Relaxed structures: TiMoS2Se2

In TiMoS2Se2, one Ti atom in 4 was replaced by Sc, In or Sb. All runs used one cell of 24 atoms, in which the atoms and the lattice relaxed.

TiMoS2Se2 (P-6m2), relaxed in PBE+D3(BJ) (VASP):
{"group": "P-6m2", "cell": {"a": 3.293, "c": 12.037}, "sites": [["Mo", "1b", 0, 0, 0.5], ["S", "2g", 0, 0, 0.1248], ["Se", "2h", "1/3", "2/3", 0.3615], ["Ti", "1c", "1/3", "2/3", 0]]}

Sc substituting for Ti in TiMoS2Se2 (P-6m2), 1 in 4, relaxed in PBE+D3(BJ) (VASP):
{"group": "P-6m2", "cell": {"a": 6.661, "c": 11.916}, "sites": [["Mo", "1d", "1/3", "2/3", 0.5], ["Mo", "3k", 0.3334, 0.1667, 0.5], ["S", "2h", "1/3", "2/3", 0.1235], ["S", "6n", 0.3473, 0.1737, 0.1275], ["Sc", "1a", 0, 0, 0], ["Se", "2g", 0, 0, 0.3612], ["Se", "6n", 0.0003, 0.5002, 0.3613], ["Ti", "3j", 0.5021, 0.0042, 0]]}

In substituting for Ti in TiMoS2Se2 (P-6m2), 1 in 4, relaxed in PBE+D3(BJ) (VASP):
{"group": "P-6m2", "cell": {"a": 6.657, "c": 12.068}, "sites": [["In", "1a", 0, 0, 0], ["Mo", "1d", "1/3", "2/3", 0.5], ["Mo", "3k", 0.3334, 0.1667, 0.5], ["S", "2h", "1/3", "2/3", 0.1234], ["S", "6n", 0.3568, 0.1784, 0.1298], ["Se", "2g", 0, 0, 0.3627], ["Se", "6n", 0.0006, 0.5003, 0.3631], ["Ti", "3j", 0.5011, 0.0022, 0]]}

Sb substituting for Ti in TiMoS2Se2 (P-6m2), 1 in 4, relaxed in PBE+D3(BJ) (VASP):
{"group": "P-6m2", "cell": {"a": 6.675, "c": 12.082}, "sites": [["Mo", "1d", "1/3", "2/3", 0.5], ["Mo", "3k", 0.3335, 0.1667, 0.5], ["S", "2h", "1/3", "2/3", 0.1233], ["S", "6n", 0.3577, 0.1788, 0.1289], ["Sb", "1a", 0, 0, 0], ["Se", "2g", 0, 0, 0.3631], ["Se", "6n", 0.0006, 0.5003, 0.3634], ["Ti", "3j", 0.5002, 0.0005, 0]]}
